Computed properties of Zn2AsI (R3m)

The starting structure is that of MgSe (F-43m), with Mg replaced by Zn and Se replaced by equal parts of As and I in one ordered arrangement.

Method
Structure relaxed by PBEsol in the program VASP. Also run on that structure: the hybrid HSE06@PBE (GPAW) and r2SCAN+D3(BJ) (VASP). Relaxed separately: the machine-learned potential PET-OMat-S.

Computing times, on virtual CPUs of a shared server
Method | k-points | One run
PBEsol (VASP) | 8×8×8 | not given
r2SCAN+D3(BJ) (VASP) | 8×8×8 | not given
HSE06@PBE (GPAW) | 5×5×5 | 8.5 min on 2 CPUs
PET-OMat-S | n/a | under 1 s on 1 CPU
One run is the wall time to compute the 4-atom cell from scratch, at fixed geometry with those k-points, plus any analysis of its bands, orbitals and charges, which differs between methods.

A machine-learned potential finds that this structure, once disturbed, distorts and gains at least 17 meV per atom. Spin-orbit coupling is left out of the properties listed below, though the crystal holds I. The formation energy's elemental references include the I2 molecule.

Properties
Property | Method and value
Band gap (eV) | PBEsol gives 0.28, HSE06@PBE gives 1.22, r2SCAN+D3(BJ) gives 0.81
Formation energy (eV/atom) | PBEsol gives −0.292, PET-OMat-S gives −0.332
Volume per atom (Å³) | PBEsol gives 26.76, PET-OMat-S gives 30.61
Bulk modulus (GPa) | PBEsol gives 30, PET-OMat-S gives 25
Harmonic-mean electron mass (m_e) | r2SCAN+D3(BJ) gives 0.152
Harmonic-mean hole mass (m_e) | r2SCAN+D3(BJ) gives 0.19
Shear modulus (GPa) | PBEsol gives 13, PET-OMat-S gives 16
Highest TO phonon at Γ (cm⁻¹) | PBEsol gives 262, PET-OMat-S gives 253

The PBEsol gap is so narrow that the bands may be crossed or inverted.

Stability
At 0 K, PBEsol finds no imaginary vibration at the zone centre.

Structure
Trigonal, R3m (No. 160, hexagonal axes), with a = 4.156 Å, c = 21.465 Å
Zn 3a (0, 0, 0.0306), 3a (0, 0, 0.4766)
As 3a (0, 0, 0.3674)
I 3a (0, 0, 0.8754)